Tetragonal V5Ru2Fe from first principles

The starting structure is a calculated one from the Alexandria database (agm006011833).

Method
The geometry is from r2SCAN (VASP, 500 eV cutoff) under symmetry constraints. Values from PBEsol (VASP) and the machine-learned potential MACE-MPA-0 follow a separate relaxation.

Computing times, on virtual CPUs of a shared Intel Xeon server
Method | k-points | One run
r2SCAN (VASP) | 8×8×8 | not given
r2SCAN (GPAW) | 8×8×8 | 8.6 min on 8 CPUs
PBEsol (VASP) | 8×8×8 | not given
mBEEF (VASP) | 8×8×8 | not given
SCAN (VASP) | 8×8×8 | not given
MACE-MPA-0 | n/a | under 1 s on 1 CPU
One run is the wall time to compute the 8-atom cell from scratch, at fixed geometry with those k-points, plus any analysis of its bands, orbitals and charges, which differs between methods.

The properties listed below are for a state with no moment on Fe. The density of states is a broadened average over interpolated bands, and can be 20% or more from the value at the Fermi level itself. The k-mesh alone can make changes of about 3% in the density of states, so its trend here is hardly resolved.

Structure
The crystal is tetragonal (I4/mmm). Its primitive cell in extended XYZ format, in Å:
8
Lattice="0 -4.1566 0 0 0 4.1566 -5.9126 2.0783 -2.0783" pbc="T T T"
V 0 0 0
V -4.499 -2.078 0
V -1.414 0 2.078
V -4.499 0 2.078
V -1.414 -2.078 0
Fe 0 -2.078 2.078
Ru -2.929 -2.078 2.078
Ru -2.983 0 0

Stability
At 0 K, MACE-MPA-0 finds no imaginary vibration in a supercell of 64 atoms.

Properties
Method | Formation energy (eV/atom) | Volume per atom (Å³) | Bulk modulus (GPa) | Density of states at E_F (states/eV per atom)
r2SCAN | −0.243 | 12.77 | n/a | 0.73
PBEsol | −0.266 | 12.51 | n/a | 0.86
MACE-MPA-0 | −0.257 | 13.11 | 249 | n/a

It has no band gap in r2SCAN, and the states at the Fermi level are mainly V d.